Crystal record: CaCdGe (P4/nmm)

CaCdGe was derived from CaMgSn (P4/nmm) by replacing Sn by Ge, then replacing Mg by Cd.

How was it computed?
The geometry is from r2SCAN (our DFT code, 500 eV cutoff) under symmetry constraints. Values from the hybrid HSE06 (our DFT code), PBEsol (our DFT code) and the machine-learned potential PET-MAD-S 1.6 follow a separate relaxation.

Computing times, on virtual CPUs of a shared AMD EPYC server
Method | k-points | One run
r2SCAN (our DFT code) | 9×9×6 | 47 s on 1 CPU
r2SCAN (VASP) | 9×9×6 | not given
PBEsol (our DFT code) | 9×9×6 | 32 s on 1 CPU
r2SCAN-L (VASP) | 9×9×6 | not given
TPSS (VASP) | 9×9×6 | not given
HSE06 (our DFT code) | 9×9×6 | 43 s on 8 CPUs
PET-MAD-S 1.6 | n/a | under 1 s on 1 CPU
One run is the wall time to compute the 6-atom cell from scratch, at fixed geometry with those k-points, plus any analysis of its bands, orbitals and charges, which differs between methods.

HSE06 tends to make a metal's bands too wide and its moments too large, so a GGA is often nearer to measurement. The density of states is a broadened average over interpolated bands, and can be 20% or more from the value at the Fermi level itself.

Where are the atoms?
The crystal is tetragonal (P4/nmm). Its primitive cell in fractional coordinates:
a, b, c = 4.398, 4.398, 7.352 Å; α, β, γ = 90°, 90°, 90°
Cd 0 0 0
Cd 0.5 0.5 0
Ca 0.5 0 0.3353
Ca 0 0.5 0.6647
Ge 0.5 0 0.7527
Ge 0 0.5 0.2473

What does the calculation predict?
Property | r2SCAN | HSE06 | PBEsol | PET-MAD-S 1.6
Formation energy (eV/atom) | −0.516 | −0.467 | −0.486 | −0.516
Volume per atom (Å³) | 23.70 | 24.05 | 23.01 | 23.55
Bulk modulus (GPa) | n/a | 51 | 54 | 53
Density of states at E_F (states/eV per atom) | 0.16 | 0.13 | 0.22 | n/a
Shear modulus (GPa) | n/a | 32 | 33 | 32
Debye temperature from elasticity (K) | n/a | 285 | 285 | 283
Highest phonon at Γ (cm⁻¹) | 186 | 185 | 186 | 186

It has no band gap in r2SCAN, and the states at the Fermi level are mainly Ge p and Ca d. It has none in HSE06 either.

What has been measured?
A sample of this composition has been made, with a cell that fits P-62m (Emmanouilidou et al., 2017).

What is known of its stability?
At 0 K, r2SCAN finds no imaginary vibration at the zone centre.